Relaxed structures: In5N2PAs2

In In5N2PAs2, one As atom in 6 was replaced by S, Sn or Sb. All runs used one cell of 30 atoms, in which the atoms and the lattice relaxed.

In5N2PAs2 (Cm), relaxed in r2SCAN:
{"group": "Cm", "cell": {"a": 6.779, "b": 20.174, "c": 3.948, "beta": 125.61}, "sites": [["As", "4b", 0.4965, 0.1144, 0.9967], ["In", "2a", 0.2851, 0, 0.7846], ["In", "4b", 0.1953, 0.2165, 0.6953], ["In", "4b", 0.2988, 0.3862, 0.7991], ["N", "4b", 0.4895, 0.2909, 0.9896], ["P", "2a", 0.0047, 0, 0.0042]]}

In5N2PAs2 (Cm), relaxed in PBEsol:
{"group": "Cm", "cell": {"a": 6.757, "b": 20.089, "c": 3.925, "beta": 125.5}, "sites": [["As", "4b", 0.496, 0.1148, 0.9962], ["In", "2a", 0.2868, 0, 0.7867], ["In", "4b", 0.1938, 0.2168, 0.6937], ["In", "4b", 0.2998, 0.3863, 0.7999], ["N", "4b", 0.4894, 0.2908, 0.9893], ["P", "2a", 0.0052, 0, 0.0053]]}

In5N2PAs2 (Cm), relaxed in HSE06:
{"group": "Cm", "cell": {"a": 6.77, "b": 20.134, "c": 3.939, "beta": 125.57}, "sites": [["As", "4b", 0.4966, 0.1144, 0.9969], ["In", "2a", 0.2843, 0, 0.7836], ["In", "4b", 0.1959, 0.2165, 0.6959], ["In", "4b", 0.2989, 0.3861, 0.7991], ["N", "4b", 0.4893, 0.2909, 0.9893], ["P", "2a", 0.0045, 0, 0.0039]]}

S substituting for As in In5N2PAs2 (Cm), 1 in 6, relaxed in r2SCAN:
30
Lattice="-3.9487 0.0055 -5.524 -7.8915 -0.0051 5.5199 1.974 10.0726 2.7523" pbc="T T T"
In -3.959 2.316 -4.418
As -1.976 2.286 -2.756
As -5.927 2.297 -2.748
N -1.962 5.884 -2.701
In -1.985 7.79 -1.66
In -5.916 4.36 -1.084
In -1.983 4.361 -1.075
P -7.92 0.004 -0.029
N -7.89 4.219 0.046
As -3.927 7.761 0.029
N -3.951 4.212 0.053
N 0.002 4.251 0.054
In -7.89 2.306 1.103
In -3.937 2.286 1.093
In -3.959 10.071 1.181
In 0.003 10.073 1.205
In -7.892 5.699 1.68
In -3.947 5.695 1.691
In 0.001 5.686 1.71
P -1.977 10.039 2.717
As -5.912 2.315 2.757
N -5.946 5.873 2.831
N -1.961 5.863 2.802
In -5.907 7.79 3.836
In -5.909 0.01 3.905
In -1.971 7.76 3.885
In -5.912 4.361 4.446
S -7.887 7.79 5.515
As -3.975 7.758 5.536
P -5.89 10.055 8.234

S substituting for As in In5N2PAs2 (Cm), 1 in 6, relaxed in PBEsol:
30
Lattice="-3.9267 0.0052 -5.5063 -7.8477 -0.0048 5.5022 1.963 10.0304 2.7439" pbc="T T T"
In -3.938 2.307 -4.409
As -5.896 2.295 -2.736
As -1.965 2.278 -2.744
N -1.951 5.856 -2.692
In -1.969 7.759 -1.653
In -5.882 4.347 -1.075
In -1.973 4.344 -1.068
P -7.878 0.005 -0.032
N -7.845 4.206 0.044
As -3.907 7.72 0.032
S 0.007 7.754 0.002
N -3.929 4.199 0.052
N 0.002 4.237 0.052
In -7.846 2.295 1.093
In -3.914 2.273 1.081
In -3.939 10.029 1.17
In 0.006 10.023 1.198
In -7.847 5.669 1.683
In -3.926 5.666 1.694
In 0.003 5.663 1.707
As -5.878 2.314 2.748
P -1.969 9.997 2.707
N -5.912 5.845 2.822
N -1.95 5.837 2.791
In -5.878 7.76 3.824
In -5.877 0.012 3.883
In -1.963 7.73 3.869
In -5.878 4.347 4.439
As -3.953 7.718 5.524
P -5.853 10.016 8.209

S substituting for As in In5N2PAs2 (Cm), 1 in 6, relaxed in HSE06:
30
Lattice="-3.9378 0.0058 -5.5259 -7.8689 -0.0054 5.5211 1.9686 10.0554 2.7526" pbc="T T T"
In -3.947 2.313 -4.423
As -1.971 2.279 -2.756
As -5.909 2.292 -2.749
N -1.958 5.875 -2.7
In -1.978 7.775 -1.661
In -5.9 4.353 -1.088
In -1.978 4.354 -1.078
P -7.898 0.003 -0.029
N -7.868 4.212 0.048
As -3.915 7.75 0.028
N -3.94 4.206 0.055
N 0.002 4.244 0.057
In -7.868 2.304 1.101
In -3.926 2.286 1.093
In -3.947 10.055 1.184
In 0.002 10.053 1.206
In -7.869 5.688 1.678
In -3.935 5.685 1.688
In 0.001 5.673 1.709
P -1.971 10.023 2.719
As -5.896 2.309 2.758
N -5.929 5.864 2.833
N -1.954 5.853 2.804
In -5.892 7.775 3.837
In -5.892 0.009 3.908
In -1.966 7.745 3.884
In -5.895 4.355 4.444
As -3.963 7.745 5.537
S -7.864 7.78 5.514
P -5.873 10.037 8.234

Sn substituting for As in In5N2PAs2 (Cm), 1 in 6, relaxed in r2SCAN:
30
Lattice="-3.8898 -0.0089 -5.6174 -7.7816 0.0124 5.6188 1.9419 10.1707 2.8269" pbc="T T T"
In -3.873 2.298 -4.464
As -5.818 2.325 -2.761
As -1.936 2.424 -2.775
N -1.935 5.862 -2.737
In -1.947 7.845 -1.854
In -5.785 0.004 -1.609
In -1.976 0.175 -1.555
In -5.841 4.372 -1.065
In -1.919 4.426 -1.059
P -7.776 0.006 -0.083
As -3.804 7.84 0.044
P -3.902 0.02 0.055
N -7.797 4.226 0.067
N -3.875 4.244 0.089
N 0.006 4.212 0.088
Sn -0.031 7.898 0.14
In -7.795 2.293 1.122
In -3.89 2.33 1.173
In -7.795 5.723 1.694
In -3.865 5.738 1.721
In -0.013 5.685 1.763
As -5.857 2.347 2.835
N -5.825 5.882 2.833
N -1.97 5.891 2.95
In -5.869 7.841 3.795
In -5.857 0.02 3.976
In -1.935 7.838 3.97
In -5.855 4.408 4.518
P -7.775 0.058 5.594
As -3.968 7.845 5.645

Sn substituting for As in In5N2PAs2 (Cm), 1 in 6, relaxed in PBEsol:
30
Lattice="-3.8539 -0.0076 -5.6137 -7.7107 0.0122 5.6159 1.923 10.1304 2.8235" pbc="T T T"
In -3.838 2.287 -4.472
As -1.916 2.443 -2.775
As -5.758 2.315 -2.747
N -1.917 5.836 -2.736
In -1.912 7.826 -1.891
In -1.972 0.193 -1.57
In -5.783 4.357 -1.053
In -1.903 4.428 -1.043
P -7.711 0.002 -0.094
As -3.728 7.798 0.047
P -3.862 0.016 0.07
N -7.728 4.208 0.064
N -3.837 4.231 0.098
N 0.005 4.201 0.092
Sn -0.055 7.862 0.162
In -7.726 2.275 1.103
In -3.851 2.319 1.171
In -3.798 10.125 1.213
In -7.724 5.688 1.695
In -3.826 5.713 1.733
In -0.017 5.647 1.777
As -5.81 2.349 2.834
N -5.777 5.857 2.833
N -1.946 5.863 2.958
In -5.846 7.814 3.783
In -5.804 0.017 3.944
In -1.906 7.803 3.982
In -5.804 4.401 4.521
P -7.706 0.065 5.571
As -3.954 7.8 5.636

Sn substituting for As in In5N2PAs2 (Cm), 1 in 6, relaxed in HSE06:
30
Lattice="-3.8732 -0.0082 -5.6189 -7.7487 0.0119 5.6206 1.9334 10.1524 2.8265" pbc="T T T"
In -3.857 2.296 -4.467
As -5.791 2.318 -2.76
As -1.927 2.424 -2.777
N -1.924 5.851 -2.737
In -1.928 7.832 -1.87
In -5.756 0.002 -1.605
In -1.971 0.181 -1.551
In -5.815 4.364 -1.066
In -1.91 4.422 -1.059
P -7.747 0.005 -0.088
As -3.769 7.825 0.045
P -3.886 0.018 0.063
N -7.765 4.218 0.066
N -3.858 4.238 0.093
N 0.006 4.206 0.089
Sn -0.036 7.886 0.154
In -7.763 2.289 1.117
In -3.872 2.327 1.173
In -7.764 5.707 1.69
In -3.847 5.727 1.721
In -0.012 5.669 1.765
As -5.835 2.346 2.834
N -5.804 5.872 2.833
N -1.96 5.878 2.955
In -5.858 7.826 3.785
In -5.835 0.021 3.97
In -1.923 7.818 3.978
In -5.832 4.403 4.516
P -7.741 0.06 5.592
As -3.966 7.829 5.644

Sb substituting for As in In5N2PAs2 (Cm), 1 in 6, relaxed in r2SCAN:
30
Lattice="-3.966 -0.0044 -5.5371 -7.9332 0.0047 5.5381 1.9827 10.1433 2.7767" pbc="T T T"
In -3.958 2.29 -4.415
As -5.94 2.325 -2.752
N -1.989 5.87 -2.705
In -2.069 7.824 -1.734
In -5.929 0.009 -1.594
In -2.005 0.149 -1.508
In -5.96 4.374 -1.059
In -1.969 4.4 -1.055
P -7.919 0.01 -0.064
P -3.991 0.014 0.013
As -3.972 7.823 0.029
Sb -0.002 7.85 0.046
N -7.939 4.23 0.067
N -3.962 4.231 0.065
N 0.002 4.213 0.068
In -7.928 2.299 1.113
In -3.979 2.319 1.145
In -7.937 5.743 1.685
In -3.952 5.735 1.682
In -0.011 5.656 1.748
As -5.964 2.324 2.801
As -9.909 2.391 2.776
N -5.931 5.88 2.806
N -1.996 5.88 2.86
In -5.874 7.83 3.8
In -1.977 7.82 3.894
In -5.953 4.396 4.458
P -7.924 0.022 5.508
As -3.959 7.821 5.556
In -3.969 10.139 6.724

Sb substituting for As in In5N2PAs2 (Cm), 1 in 6, relaxed in PBEsol:
30
Lattice="-3.9394 -0.0045 -5.5291 -7.8811 0.0048 5.5307 1.9694 10.0996 2.7729" pbc="T T T"
In -3.931 2.276 -4.417
As -5.898 2.322 -2.745
N -1.975 5.841 -2.699
In -2.053 7.793 -1.742
In -5.887 0.008 -1.601
In -1.996 0.154 -1.516
In -5.919 4.36 -1.047
In -1.956 4.39 -1.042
P -7.868 0.009 -0.068
P -3.966 0.012 0.014
As -3.94 7.783 0.034
N -7.887 4.214 0.068
N -3.935 4.216 0.067
N 0.003 4.198 0.07
Sb -0.004 7.811 0.055
In -7.875 2.285 1.106
In -3.952 2.307 1.141
In -7.885 5.71 1.692
In -3.926 5.704 1.69
In -0.011 5.623 1.756
As -5.925 2.322 2.801
As -9.844 2.395 2.772
N -5.894 5.852 2.804
N -1.982 5.851 2.859
In -5.84 7.799 3.787
In -1.961 7.787 3.885
In -5.915 4.385 4.462
P -7.87 0.021 5.492
As -3.937 7.777 5.548
In -3.943 10.094 6.699

Sb substituting for As in In5N2PAs2 (Cm), 1 in 6, relaxed in HSE06:
30
Lattice="-3.9558 -0.0041 -5.5344 -7.913 0.0044 5.5354 1.9777 10.1221 2.7748" pbc="T T T"
In -3.949 2.288 -4.416
As -5.924 2.318 -2.75
As -1.975 2.379 -2.762
N -1.985 5.858 -2.704
In -2.062 7.806 -1.736
In -5.914 0.007 -1.588
In -2.001 0.146 -1.506
In -5.945 4.365 -1.062
In -1.964 4.392 -1.059
P -7.899 0.009 -0.06
P -3.981 0.013 0.013
As -3.959 7.808 0.028
Sb -0.006 7.834 0.045
N -7.918 4.222 0.069
N -3.951 4.224 0.067
N 0.001 4.206 0.069
In -7.907 2.297 1.115
In -3.967 2.316 1.142
In -0.011 5.647 1.742
In -7.917 5.731 1.68
In -3.943 5.723 1.679
As -5.945 2.318 2.799
N -5.916 5.868 2.807
N -1.991 5.866 2.859
In -5.861 7.811 3.802
In -1.971 7.8 3.893
In -5.938 4.387 4.454
P -7.904 0.022 5.502
As -3.949 7.805 5.552
In -3.957 10.117 6.724
